Relaxed structures: SrRhGe3

One point defect at a time was put into SrRhGe3: Ge vacancy (4-fold site); Sr vacancy; Ge-on-Rh antisite. The perfect cell has 25 atoms. Its lattice was held, and the atoms relaxed.

SrRhGe3 (I4mm), relaxed in LAK (VASP):
{"group": "I4mm", "cell": {"a": 4.511, "c": 10.286}, "sites": [["Ge", "2a", 0, 0, 0.4097], ["Ge", "4b", 0, 0.5, 0.2528], ["Rh", "2a", 0, 0, 0.6484], ["Sr", "2a", 0, 0, 0.9986]]}

A neutral Ge vacancy (4-fold site) in SrRhGe3 (I4mm), 25-atom cell, relaxed in r2SCAN (our DFT code):
24
Lattice="2.2295 -6.6884 5.0631 6.6884 2.2295 -5.0631 6.6884 2.2295 5.0631" pbc="T T T"
Ge 6.669 0.048 -2.593
Ge 8.942 2.27 -2.533
Sr 4.456 -0.003 0.034
Sr 8.918 0 -0.03
Ge 6.717 -2.178 0.919
Ge 11.119 2.178 0.919
Ge 11.036 -2.267 0.951
Ge 6.8 2.267 0.951
Ge 6.688 -4.459 2.508
Ge 4.478 -2.278 2.47
Ge 8.895 -2.235 2.505
Ge 11.195 -0.056 2.507
Ge 6.641 0.056 2.507
Ge 8.941 2.235 2.505
Rh 8.918 0 3.517
Rh 4.466 -4.465 3.589
Rh 8.911 -4.453 3.589
Rh 4.454 -0.121 3.577
Rh 13.382 0.121 3.577
Sr 11.202 -2.2 5.022
Sr 6.634 2.2 5.022
Sr 6.691 -2.226 5.097
Ge 8.918 0 5.955
Ge 8.894 -2.27 7.593

A neutral Ge vacancy (4-fold site) in SrRhGe3 (I4mm), 25-atom cell, relaxed in PBEsol (our DFT code):
24
Lattice="2.2122 -6.6367 5.0381 6.6367 2.2122 -5.0381 6.6367 2.2122 5.0381" pbc="T T T"
Ge 6.621 0.03 -2.573
Ge 8.867 2.246 -2.522
Sr 4.426 -0.011 0.029
Sr 8.849 0 -0.024
Ge 6.665 -2.166 0.905
Ge 10.963 -2.245 0.943
Ge 6.735 2.245 0.943
Ge 11.033 2.166 0.905
Ge 6.637 -4.424 2.492
Ge 4.44 -2.242 2.465
Ge 8.823 -2.219 2.497
Ge 11.098 -0.055 2.489
Ge 6.6 0.055 2.489
Ge 8.875 2.219 2.497
Rh 8.849 0 3.515
Rh 4.432 -4.425 3.575
Rh 8.842 -4.424 3.575
Rh 4.424 -0.08 3.552
Rh 13.274 0.08 3.552
Sr 11.112 -2.186 5.002
Sr 6.586 2.186 5.002
Sr 6.636 -2.201 5.067
Ge 8.849 0 5.935
Ge 8.831 -2.246 7.554

A neutral Sr vacancy in SrRhGe3 (I4mm), 25-atom cell, relaxed in r2SCAN (our DFT code):
{"group": "I4", "cell": {"a": 9.97, "c": 10.126}, "sites": [["Ge", "2a", 0, 0, 0.3997], ["Ge", "4b", 0, 0.5, 0.2596], ["Ge", "8c", 0.0945, 0.7147, 0.9144], ["Ge", "8c", 0.0967, 0.1939, 0.2402], ["Ge", "8c", 0.0979, 0.1948, 0.7588], ["Rh", "2a", 0, 0, 0.6421], ["Rh", "8c", 0.1021, 0.6948, 0.1499], ["Sr", "8c", 0.0976, 0.701, 0.4995]]}

A neutral Sr vacancy in SrRhGe3 (I4mm), 25-atom cell, relaxed in PBEsol (our DFT code):
{"group": "I4", "cell": {"a": 9.893, "c": 10.076}, "sites": [["Ge", "2a", 0, 0, 0.4021], ["Ge", "4b", 0, 0.5, 0.259], ["Ge", "8c", 0.0972, 0.7117, 0.9129], ["Ge", "8c", 0.098, 0.1962, 0.7573], ["Ge", "8c", 0.0984, 0.1971, 0.2435], ["Rh", "2a", 0, 0, 0.6426], ["Rh", "8c", 0.1019, 0.6953, 0.1492], ["Sr", "8c", 0.098, 0.7004, 0.4994]]}

A neutral Ge-on-Rh antisite in SrRhGe3 (I4mm), 25-atom cell, relaxed in r2SCAN (our DFT code):
{"group": "I4", "cell": {"a": 9.97, "c": 10.126}, "sites": [["Ge", "2a", 0, 0, 0.5939], ["Ge", "2a", 0, 0, 0.8459], ["Ge", "4b", 0, 0.5, 0.4516], ["Ge", "8c", 0.097, 0.7008, 0.1074], ["Ge", "8c", 0.1024, 0.2038, 0.4519], ["Ge", "8c", 0.1083, 0.2103, 0.9603], ["Rh", "8c", 0.098, 0.7015, 0.3471], ["Sr", "2a", 0, 0, 0.2016], ["Sr", "8c", 0.0954, 0.7006, 0.7]]}

A neutral Ge-on-Rh antisite in SrRhGe3 (I4mm), 25-atom cell, relaxed in PBEsol (our DFT code):
{"group": "I4", "cell": {"a": 9.893, "c": 10.076}, "sites": [["Ge", "2a", 0, 0, 0.5932], ["Ge", "2a", 0, 0, 0.8441], ["Ge", "4b", 0, 0.5, 0.4516], ["Ge", "8c", 0.0973, 0.7003, 0.1082], ["Ge", "8c", 0.1023, 0.2041, 0.4518], ["Ge", "8c", 0.1072, 0.2093, 0.9607], ["Rh", "8c", 0.0985, 0.7013, 0.3468], ["Sr", "2a", 0, 0, 0.202], ["Sr", "8c", 0.0956, 0.7009, 0.6997]]}

A neutral Ge-on-Rh antisite in SrRhGe3 (I4mm), 25-atom cell, relaxed in LAK (VASP):
{"group": "I4", "cell": {"a": 10.088, "c": 10.286}, "sites": [["Ge", "2a", 0, 0, 0.5943], ["Ge", "2a", 0, 0, 0.8456], ["Ge", "4b", 0, 0.5, 0.4521], ["Ge", "8c", 0.0969, 0.701, 0.1077], ["Ge", "8c", 0.1029, 0.2044, 0.4524], ["Ge", "8c", 0.1089, 0.2104, 0.9604], ["Rh", "8c", 0.0979, 0.7016, 0.347], ["Sr", "2a", 0, 0, 0.2013], ["Sr", "8c", 0.095, 0.7005, 0.6989]]}
